Relaxed structures: Co4Cu5Ni

A uniaxial stress strained Co4Cu5Ni along [100]. Positive strain is tensile. Indices refer to the conventional cell of the ordered crystal (P2/m). On the tetragonal axes of the simpler crystal in which Co and Ni aren't told apart, [100] is of the type <101>. The atoms and the rest of the lattice relaxed, so that the only stress is the imposed one.

Co4Cu5Ni (P2/m), spin-polarized, relaxed in r2SCAN (VASP):
{"group": "P2/m", "cell": {"a": 4.486, "b": 2.442, "c": 10.459, "beta": 101.9}, "sites": [["Co", "2m", 0.2049, 0, 0.2993], ["Co", "2m", 0.4027, 0, 0.1005], ["Cu", "1h", 0.5, 0.5, 0.5], ["Cu", "2n", 0.0986, 0.5, 0.8997], ["Cu", "2n", 0.2935, 0.5, 0.6979], ["Ni", "1c", 0, 0, 0.5]]}

Co4Cu5Ni (P2/m), -0.8% uniaxial strain along [100], spin-polarized, relaxed in r2SCAN (VASP):
{"group": "P2/m", "cell": {"a": 4.45, "b": 2.449, "c": 10.481, "beta": 101.94}, "sites": [["Co", "2m", 0.2057, 0, 0.2992], ["Co", "2m", 0.403, 0, 0.1005], ["Cu", "1h", 0.5, 0.5, 0.5], ["Cu", "2n", 0.0984, 0.5, 0.8997], ["Cu", "2n", 0.2929, 0.5, 0.6979], ["Ni", "1c", 0, 0, 0.5]]}

Co4Cu5Ni (P2/m), -0.8% uniaxial strain along [100], spin-polarized, relaxed in PBEsol (VASP):
{"group": "P2/m", "cell": {"a": 4.376, "b": 2.442, "c": 10.367, "beta": 101.18}, "sites": [["Co", "2m", 0.0881, 0, 0.2976], ["Co", "2m", 0.3013, 0, 0.8987], ["Cu", "1f", 0, 0.5, 0.5], ["Cu", "2n", 0.1991, 0.5, 0.0992], ["Cu", "2n", 0.4094, 0.5, 0.6987], ["Ni", "1g", 0.5, 0, 0.5]]}

Co4Cu5Ni (P2/m), +0.8% uniaxial strain along [100], spin-polarized, relaxed in r2SCAN (VASP):
{"group": "P2/m", "cell": {"a": 4.522, "b": 2.437, "c": 10.434, "beta": 101.88}, "sites": [["Co", "2m", 0.2047, 0, 0.2994], ["Co", "2m", 0.4027, 0, 0.1005], ["Cu", "1h", 0.5, 0.5, 0.5], ["Cu", "2n", 0.0986, 0.5, 0.8997], ["Cu", "2n", 0.2936, 0.5, 0.6979], ["Ni", "1c", 0, 0, 0.5]]}

Co4Cu5Ni (P2/m), +0.8% uniaxial strain along [100], spin-polarized, relaxed in PBEsol (VASP):
{"group": "P2/m", "cell": {"a": 4.447, "b": 2.425, "c": 10.364, "beta": 102.03}, "sites": [["Co", "2m", 0.0886, 0, 0.2977], ["Co", "2m", 0.3013, 0, 0.8988], ["Cu", "1f", 0, 0.5, 0.5], ["Cu", "2n", 0.1993, 0.5, 0.0993], ["Cu", "2n", 0.4088, 0.5, 0.6986], ["Ni", "1g", 0.5, 0, 0.5]]}

Co4Cu5Ni (P2/m), +1.6% uniaxial strain along [100], spin-polarized, relaxed in r2SCAN (VASP):
{"group": "P2/m", "cell": {"a": 4.558, "b": 2.432, "c": 10.41, "beta": 101.86}, "sites": [["Co", "2m", 0.2043, 0, 0.2995], ["Co", "2m", 0.4027, 0, 0.1004], ["Cu", "1h", 0.5, 0.5, 0.5], ["Cu", "2n", 0.0985, 0.5, 0.8997], ["Cu", "2n", 0.2939, 0.5, 0.6979], ["Ni", "1c", 0, 0, 0.5]]}

Co4Cu5Ni (P2/m), +1.6% uniaxial strain along [100], spin-polarized, relaxed in PBEsol (VASP):
{"group": "P2/m", "cell": {"a": 4.482, "b": 2.419, "c": 10.358, "beta": 102.38}, "sites": [["Co", "2m", 0.0888, 0, 0.2977], ["Co", "2m", 0.3014, 0, 0.8989], ["Cu", "1f", 0, 0.5, 0.5], ["Cu", "2n", 0.1992, 0.5, 0.0994], ["Cu", "2n", 0.4085, 0.5, 0.6986], ["Ni", "1g", 0.5, 0, 0.5]]}

Co4Cu5Ni (P2/m), +1.6% uniaxial strain along [100], other dimensions held, spin-polarized, relaxed in r2SCAN (VASP):
{"group": "P2/m", "cell": {"a": 4.558, "b": 2.442, "c": 10.466, "beta": 102.09}, "sites": [["Co", "2m", 0.2045, 0, 0.2994], ["Co", "2m", 0.4028, 0, 0.1004], ["Cu", "1h", 0.5, 0.5, 0.5], ["Cu", "2n", 0.0985, 0.5, 0.8997], ["Cu", "2n", 0.2938, 0.5, 0.6978], ["Ni", "1c", 0, 0, 0.5]]}

Co4Cu5Ni (P2/m), +1.6% uniaxial strain along [100], other dimensions held, spin-polarized, relaxed in PBEsol (VASP):
{"group": "P2/m", "cell": {"a": 4.482, "b": 2.433, "c": 10.374, "beta": 101.81}, "sites": [["Co", "2m", 0.0882, 0, 0.2976], ["Co", "2m", 0.3013, 0, 0.8988], ["Cu", "1f", 0, 0.5, 0.5], ["Cu", "2n", 0.1992, 0.5, 0.0993], ["Cu", "2n", 0.409, 0.5, 0.6986], ["Ni", "1g", 0.5, 0, 0.5]]}
